Tetragonal BaCaNb2O6 from first principles

BaCaNb2O6 was built from SrCaTi2O6 (P4/mmm; itself made from SrTiO3 by substitution) by replacing Ti by Hf, then replacing Sr by Ba, then replacing Hf by Nb.

The DFT code relaxed the cell in PBE, with the DFT code's soft PAW datasets, plane waves to 420 eV, Gaussian smearing of 0.1 eV. A copy was also relaxed with the machine-learned potential CHGNet 0.3.0 and r2SCAN.

Computing times, on virtual CPUs of a shared Intel Xeon (Granite Rapids) server
Method | k-points | One run
PBE | 6×6×8 | 19 s on 1 CPU
r2SCAN | 6×6×8 | 39 s on 1 CPU
HSE06 | 3×3×5 | 2.4 min on 1 CPU
CHGNet 0.3.0 | n/a | under 1 s on 1 CPU
One run is the wall time to compute the 10-atom cell from scratch, at fixed geometry with those k-points, plus any analysis of its bands, orbitals and charges, which differs between methods.

A machine-learned potential finds that this structure, once disturbed, distorts and gains at least 10 meV per atom. The density of states is a broadened average over interpolated bands, and can be 20% or more from the value at the Fermi level itself.

The crystal is tetragonal (P4/mmm). Its primitive cell in POSCAR format:
BaCaNb2O6
1.0
5.7658 0 0
0 5.7658 0
0 0 4.0587
O Ca Nb Ba
6 1 2 1
Direct
0.7555 0.2445 0.5
0.7555 0.7555 0.5
0.5 0 0
0.2445 0.7555 0.5
0.2445 0.2445 0.5
0 0.5 0
0 0 0
0.5 0 0.5
0 0.5 0.5
0.5 0.5 0

Method | Formation energy (eV/atom) | Volume per atom (Å³) | Density of states at E_F (states/eV per atom) | Highest phonon at Γ (cm⁻¹)
PBE | −2.779 | 13.49 | 0.27 | 656
CHGNet 0.3.0 | n/a | 13.89 | n/a | 429
r2SCAN | −3.040 | 13.27 | 0.26 | n/a

It has no band gap in PBE, and the states at the Fermi level are mainly Nb d.

At 0 K, PBE finds it unstable, with imaginary vibration at the zone centre (down to 87i cm⁻¹).